Relaxed structures: CaH2O2

One point defect at a time was put into CaH2O2: H vacancy (site 2 of 2); O vacancy (5-fold site); O vacancy (4-fold site). The perfect cell has 40 atoms. Its lattice was held, and the atoms relaxed.

CaH2O2 (P21/c), relaxed in HSE06:
{"group": "P2_1/c", "cell": {"a": 5.489, "b": 6.08, "c": 6.029, "beta": 105.48}, "sites": [["Ca", "4e", 0.1891, 0.5728, 0.8158], ["H", "4e", 0.2657, 0.222, 0.0766], ["H", "4e", 0.3774, 0.5027, 0.2936], ["O", "4e", 0.0865, 0.243, 0.0038], ["O", "4e", 0.4346, 0.6258, 0.2207]]}

CaH2O2 (P21/c), relaxed in PBEsol:
{"group": "P2_1/c", "cell": {"a": 5.398, "b": 6.004, "c": 5.941, "beta": 105.59}, "sites": [["Ca", "4e", 0.1845, 0.5713, 0.8143], ["H", "4e", 0.2822, 0.2177, 0.0841], ["H", "4e", 0.3725, 0.0042, 0.7999], ["O", "4e", 0.0952, 0.2401, 0.0069], ["O", "4e", 0.4311, 0.624, 0.2261]]}

CaH2O2 (P21/c), relaxed in r2SCAN:
{"group": "P2_1/c", "cell": {"a": 5.419, "b": 6.056, "c": 5.971, "beta": 104.45}, "sites": [["Ca", "4e", 0.1872, 0.5701, 0.8123], ["H", "4e", 0.2747, 0.2229, 0.0768], ["H", "4e", 0.3681, 0.0001, 0.7973], ["O", "4e", 0.0928, 0.2391, 0.0053], ["O", "4e", 0.4269, 0.6227, 0.2212]]}

A neutral H vacancy (site 2 of 2) in CaH2O2 (P21/c), 40-atom cell, spin-polarized, relaxed in HSE06:
39
Lattice="3.9189 0 5.7841 -5.4885 6.0796 0.0369 -5.4885 -6.0796 0.0369" pbc="T T T"
O -5.02 -4.603 0.068
O -5.037 1.497 0.065
H -4.15 1.336 0.429
H -4.147 -4.724 0.481
Ca -6.814 -3.482 1.133
Ca -6.819 2.602 1.122
H -7.88 0.022 1.248
H -2.409 0.033 1.191
O -3.456 -2.271 1.307
O -3.447 3.813 1.296
H -3.882 -3.018 1.741
O -8.309 0.772 1.673
O -2.818 0.77 1.653
H -3.883 3.06 1.708
Ca 0.531 -0.431 1.802
Ca -4.943 -0.429 1.876
H -7.615 -1.678 2.505
H -2.125 -1.676 2.481
O -6.748 -1.567 2.934
O -1.253 -1.564 2.896
O -0.295 1.538 2.948
O -5.813 1.566 2.979
H 0.558 1.639 3.406
H -4.94 1.699 3.388
Ca -2.098 0.437 4
Ca -7.609 0.462 4.029
H -3.184 -3.045 4.122
O 1.327 -0.883 4.06
H -3.159 3 4.104
O -4.233 -0.763 4.218
O -3.595 -3.795 4.564
H -4.657 -0.013 4.646
O -3.617 2.283 4.552
Ca -0.267 -2.607 4.749
Ca -0.236 3.482 4.742
H -2.911 -1.347 5.397
H -2.914 4.724 5.391
O -2.041 -1.471 5.814
O -2.043 4.608 5.799

A neutral H vacancy (site 2 of 2) in CaH2O2 (P21/c), 40-atom cell, spin-polarized, relaxed in PBEsol:
39
Lattice="3.8468 0 5.6921 -5.3975 6.0041 0.043 -5.3975 -6.0041 0.043" pbc="T T T"
O -4.897 -4.558 0.091
O -4.92 1.471 0.101
H -4.003 -4.692 0.517
H -4.01 1.302 0.471
Ca -6.671 -3.433 1.133
H -2.327 -0.002 1.136
Ca -6.692 2.587 1.129
H -7.706 -0.013 1.194
O -3.437 -2.251 1.33
O -3.419 3.743 1.313
O -8.14 0.753 1.621
O -2.745 0.752 1.6
H -3.853 2.972 1.732
H -3.864 -3.025 1.75
Ca -4.886 -0.406 1.845
Ca 0.512 -0.431 1.782
H -7.569 -1.689 2.449
H -2.183 -1.673 2.405
O -1.288 -1.56 2.834
O -6.674 -1.577 2.877
O -0.239 1.523 2.939
O -5.684 1.566 2.964
H 0.632 1.638 3.419
H -4.79 1.705 3.389
H -3.102 -2.972 4.027
O 1.301 -0.895 3.983
Ca -7.48 0.441 3.99
Ca -2.046 0.427 3.958
H -3.1 3.038 4.015
O -4.199 -0.737 4.196
O -3.52 -3.732 4.482
O -3.527 2.271 4.451
H -4.633 0.034 4.615
Ca -0.28 -2.566 4.663
Ca -0.264 3.433 4.669
H -2.955 4.69 5.241
H -2.949 -1.302 5.277
O -2.058 -1.429 5.71
O -2.071 4.572 5.695

A neutral H vacancy (site 2 of 2) in CaH2O2 (P21/c), 40-atom cell, spin-polarized, relaxed in r2SCAN:
39
Lattice="3.9184 0 5.7891 -5.4187 6.0556 -0.0099 -5.4187 -6.0556 -0.0099" pbc="T T T"
O -4.925 -4.605 0.035
O -4.951 1.47 0.039
H -4.043 -4.697 0.444
H -4.05 1.335 0.387
Ca -6.711 -3.455 1.094
H -7.707 0.01 1.147
Ca -6.721 2.614 1.084
H -2.312 0.018 1.152
O -3.446 -2.274 1.273
O -3.434 3.777 1.26
O -8.142 0.752 1.587
O -2.729 0.752 1.623
H -3.876 -3.018 1.717
H -3.87 3.029 1.689
Ca -4.873 -0.406 1.801
Ca 0.543 -0.418 1.779
H -7.545 -1.666 2.424
H -2.127 -1.655 2.449
O -6.67 -1.591 2.852
O -1.245 -1.577 2.859
O -5.686 1.585 2.93
O -0.232 1.543 2.951
H -4.803 1.69 3.332
H 0.626 1.615 3.412
O 1.307 -0.859 4.043
Ca -7.474 0.439 3.969
Ca -2.039 0.422 3.989
H -3.032 3.02 4.034
H -3.06 -3.03 4.057
O -4.19 -0.744 4.161
O -3.476 -3.771 4.519
O -3.488 2.301 4.495
H -4.622 0.002 4.6
Ca -0.228 -2.607 4.701
Ca -0.201 3.449 4.697
H -2.879 -1.352 5.342
H -2.886 4.703 5.34
O -2.002 4.616 5.741
O -2 -1.442 5.757

A neutral O vacancy (5-fold site) in CaH2O2 (P21/c), 40-atom cell, relaxed in HSE06:
39
Lattice="3.9189 0 5.7841 -5.4885 6.0796 0.0369 -5.4885 -6.0796 0.0369" pbc="T T T"
H -5.135 -4.601 0.06
O -5.003 1.475 0.075
H -4.137 1.335 0.497
Ca -6.85 -3.464 1.131
Ca -6.8 2.588 1.147
H -2.358 0.02 1.226
O -3.451 -2.333 1.302
H -7.824 0.024 1.258
O -3.439 3.811 1.312
H -3.855 -3.15 1.619
O -2.82 0.746 1.657
Ca 0.619 -0.37 1.801
O -8.225 0.744 1.755
H -3.895 3.091 1.76
Ca -4.922 -0.479 1.897
H -7.599 -1.678 2.527
H -2.088 -1.694 2.496
O -6.727 -1.588 2.947
O -1.211 -1.558 2.89
O -0.298 1.566 2.896
O -5.773 1.564 3.048
H 0.561 1.717 3.328
H -4.883 1.678 3.424
Ca -7.609 0.43 4.021
Ca -2.075 0.438 3.992
H -3.186 -3.076 4.116
H -3.118 3.036 4.127
O -4.206 -0.765 4.247
O 1.265 -0.76 4.187
O -3.623 -3.81 4.56
H 0.838 -0.009 4.611
O -3.548 2.291 4.56
Ca -0.19 -2.606 4.745
H -4.625 -0.017 4.687
Ca -0.233 3.486 4.763
H -2.867 -1.366 5.383
H -2.885 4.753 5.409
O -2.006 -1.51 5.814
O -2.003 4.659 5.808

A neutral O vacancy (5-fold site) in CaH2O2 (P21/c), 40-atom cell, relaxed in PBEsol:
39
Lattice="3.8468 0 5.6921 -5.3975 6.0041 0.043 -5.3975 -6.0041 0.043" pbc="T T T"
H -5.016 -4.542 0.083
O -4.875 1.435 0.101
H -3.988 1.29 0.538
Ca -6.725 -3.408 1.137
Ca -6.662 2.566 1.145
H -7.652 -0.016 1.219
H -2.274 -0.023 1.185
O -3.419 -2.317 1.315
O -3.419 3.748 1.333
H -3.815 -3.165 1.613
O -2.746 0.723 1.611
O -8.063 0.724 1.709
Ca 0.597 -0.354 1.763
H -3.873 3.002 1.775
Ca -4.865 -0.464 1.867
H -2.129 -1.702 2.421
H -7.559 -1.679 2.462
O -1.232 -1.56 2.828
O -6.665 -1.588 2.895
O -0.255 1.565 2.87
O -5.635 1.558 3.029
H 0.626 1.718 3.32
H -4.726 1.685 3.424
Ca -2.018 0.417 3.946
H -3.106 -2.998 4.025
Ca -7.466 0.42 3.972
H -3.036 3.036 4.023
O -4.17 -0.75 4.221
O 1.213 -0.738 4.153
O -3.541 -3.755 4.469
O -3.461 2.274 4.467
H 0.791 0.034 4.582
Ca -0.215 -2.576 4.669
H -4.58 0.023 4.661
Ca -0.259 3.429 4.681
H -2.906 -1.322 5.267
H -2.913 4.721 5.287
O -2.021 -1.468 5.71
O -2.014 4.623 5.708

A neutral O vacancy (5-fold site) in CaH2O2 (P21/c), 40-atom cell, relaxed in r2SCAN:
39
Lattice="3.9184 0 5.7891 -5.4187 6.0556 -0.0099 -5.4187 -6.0556 -0.0099" pbc="T T T"
H -5.043 -4.596 0.026
O -4.905 1.441 0.043
H -4.029 1.333 0.462
Ca -6.754 -3.435 1.091
Ca -6.695 2.598 1.1
H -7.658 0.008 1.162
H -2.26 -0.002 1.188
O -3.432 -2.333 1.27
O -3.434 3.772 1.282
H -3.838 -3.153 1.589
O -2.726 0.723 1.627
O -8.066 0.723 1.665
H -3.889 3.053 1.739
Ca -4.852 -0.457 1.825
Ca 0.627 -0.358 1.779
H -7.533 -1.661 2.451
H -2.081 -1.682 2.468
O -6.652 -1.603 2.867
O -1.195 -1.578 2.858
O -0.239 1.583 2.891
O -5.641 1.576 2.988
H 0.633 1.707 3.315
H -4.744 1.666 3.363
Ca -7.475 0.419 3.956
Ca -2.006 0.415 3.979
H -2.989 3.04 4.049
H -3.056 -3.039 4.051
O -4.161 -0.746 4.195
O 1.244 -0.737 4.179
O -3.494 -3.774 4.501
O -3.416 2.302 4.503
H -4.574 0.002 4.648
H 0.813 0.008 4.618
Ca -0.15 -2.612 4.709
Ca -0.197 3.452 4.713
H -2.835 -1.365 5.333
H -2.845 4.728 5.355
O -1.963 -1.477 5.758
O -1.958 4.661 5.757

A neutral O vacancy (4-fold site) in CaH2O2 (P21/c), 40-atom cell, relaxed in HSE06:
39
Lattice="3.9189 0 5.7841 -5.4885 6.0796 0.0369 -5.4885 -6.0796 0.0369" pbc="T T T"
O -5.01 -4.611 0.083
O -5.051 1.462 0.091
H -4.179 1.339 0.505
H -4.159 -4.682 0.551
Ca -6.799 -3.504 1.141
Ca -6.838 2.57 1.149
H -3.366 -2.122 1.2
H -2.478 -0.002 1.216
H -7.899 -0.005 1.266
O -3.445 3.794 1.306
O -8.305 0.746 1.709
O -2.853 0.76 1.672
H -3.867 3.044 1.737
Ca 0.535 -0.458 1.828
Ca -4.98 -0.44 1.893
H -2.161 -1.662 2.42
H -7.614 -1.711 2.525
O -6.743 -1.59 2.94
O -1.3 -1.614 2.872
O -5.812 1.543 2.998
O -0.347 1.514 2.96
H 0.542 1.67 3.319
H -4.94 1.655 3.414
Ca -2.128 0.422 4.011
H -3.208 -3.114 4.084
O 1.234 -0.809 4.148
Ca -7.616 0.408 4.059
O -4.233 -0.796 4.222
H -3.197 3.005 4.177
O -3.608 -3.836 4.579
H 0.802 -0.065 4.579
O -3.632 2.254 4.595
Ca -0.271 -2.636 4.709
H -4.666 -0.06 4.668
Ca -0.241 3.445 4.755
H -2.877 -1.402 5.403
H -2.927 4.69 5.413
O -2.004 -1.498 5.82
O -2.044 4.582 5.803

A neutral O vacancy (4-fold site) in CaH2O2 (P21/c), 40-atom cell, relaxed in PBEsol:
39
Lattice="3.8468 0 5.6921 -5.3975 6.0041 0.043 -5.3975 -6.0041 0.043" pbc="T T T"
O -4.887 -4.57 0.105
O -4.93 1.427 0.117
H -4.037 1.298 0.549
H -4.017 -4.656 0.587
Ca -6.663 -3.456 1.143
Ca -6.703 2.545 1.145
H -3.319 -2.085 1.221
H -2.425 -0.051 1.168
H -7.744 -0.044 1.221
O -3.415 3.736 1.325
O -2.782 0.745 1.619
O -8.151 0.727 1.667
Ca 0.498 -0.446 1.794
H -3.837 2.963 1.752
Ca -4.921 -0.425 1.867
H -2.201 -1.659 2.325
H -7.563 -1.716 2.454
O -1.331 -1.612 2.816
O -6.671 -1.588 2.888
O -0.31 1.504 2.941
O -5.681 1.539 2.976
H 0.601 1.67 3.311
H -4.789 1.659 3.411
H -3.123 -3.036 3.977
Ca -7.475 0.394 4.016
Ca -2.078 0.405 3.966
O 1.184 -0.792 4.119
H -3.117 3.004 4.085
O -4.193 -0.777 4.204
O -3.528 -3.774 4.477
H 0.747 -0.022 4.537
O -3.555 2.233 4.5
Ca -0.297 -2.612 4.628
H -4.63 -0.019 4.645
Ca -0.262 3.391 4.677
H -2.909 -1.364 5.291
H -2.959 4.654 5.294
O -2.014 -1.465 5.722
O -2.057 4.535 5.703

A neutral O vacancy (4-fold site) in CaH2O2 (P21/c), 40-atom cell, relaxed in r2SCAN:
39
Lattice="3.9184 0 5.7891 -5.4187 6.0556 -0.0099 -5.4187 -6.0556 -0.0099" pbc="T T T"
O -4.916 -4.615 0.049
O -4.958 1.433 0.058
H -4.061 -4.657 0.519
H -4.076 1.338 0.467
Ca -6.698 -3.474 1.101
Ca -6.739 2.574 1.102
H -3.361 -2.149 1.186
H -7.739 -0.025 1.17
H -2.374 -0.008 1.172
O -3.432 3.759 1.275
O -8.147 0.72 1.631
O -2.764 0.745 1.639
H -3.856 3.01 1.714
Ca -4.904 -0.424 1.822
Ca 0.538 -0.445 1.806
H -7.543 -1.7 2.449
H -2.165 -1.656 2.384
O -1.299 -1.627 2.839
O -6.662 -1.608 2.861
O -5.685 1.56 2.939
O -0.292 1.525 2.954
H 0.612 1.667 3.29
H -4.805 1.642 3.354
H -3.073 -3.08 4.018
Ca -7.481 0.391 3.995
Ca -2.066 0.402 3.996
O 1.213 -0.788 4.144
H -3.068 3.006 4.11
O -4.191 -0.771 4.175
O -3.479 -3.798 4.522
O -3.51 2.262 4.54
H -4.628 -0.039 4.632
H 0.775 -0.04 4.571
Ca -0.235 -2.639 4.662
Ca -0.2 3.413 4.709
H -2.843 -1.406 5.354
H -2.89 4.666 5.362
O -1.961 -1.469 5.765
O -1.999 4.583 5.751
